Co2AgAu (P-6m2)

This crystal was built from CoAg (P-6m2; itself made from Ni by substitution) by making a 2 + 2 superlattice of Ag and Cu (0001) planes, then replacing Cu by Au.

Structure relaxed by PBEsol in a DFT program. Also run on that structure: r2SCAN. Relaxed separately: the machine-learned potential MACE-MPA-0.

Computing times, on virtual CPUs of a shared Intel Xeon (Granite Rapids) server
Method | k-points | One run
PBEsol | 16×16×2 | 1.9 min on 6 CPUs
r2SCAN | 16×16×2 | 2.4 min on 4 CPUs
MACE-MPA-0 | n/a | under 1 s on 1 CPU
One run is the wall time to compute the 8-atom cell from scratch, at fixed geometry with those k-points, plus any analysis of its bands, orbitals and charges, which differs between methods.

A machine-learned potential finds that this structure, once disturbed, distorts and gains at least 7 meV per atom. The density of states is a broadened average over interpolated bands, and can be 20% or more from the value at the Fermi level itself. Bulk Co2AgAu was computed with parallel spins. At its relaxed geometry under PBEsol, one antiparallel start ends about 210 meV per magnetic atom higher, and no other order was tried.

Formation energy (eV/atom): PBEsol gives 0.416, MACE-MPA-0 gives 0.404
Spin moment per atom (μB): PBEsol gives 0.86, r2SCAN gives 0.91
Volume per atom (Å³): PBEsol gives 13.97, MACE-MPA-0 gives 14.83
Bulk modulus (GPa): MACE-MPA-0 gives 146
Density of states at E_F (states/eV per atom): PBEsol gives 1.22, r2SCAN gives 0.61

It has no band gap in PBEsol, and the states at the Fermi level are mainly Co d.

At 0 K, MACE-MPA-0 finds it unstable, with imaginary vibration in a supercell of 32 atoms (down to 67i cm⁻¹). In PBEsol it is unstable against its elements.

The crystal is hexagonal (P-6m2). Its primitive cell in POSCAR format:
Co2AgAu
1.0
2.7036 0 0
-1.3518 2.3414 0
0 0 17.6491
Co Au Ag
4 2 2
Direct
0.6667 0.3333 0.125
0.6667 0.3333 0.3739
0.6667 0.3333 0.625
0.6667 0.3333 0.8761
0 0 0.0005
0 0 0.2495
0 0 0.4994
0 0 0.7506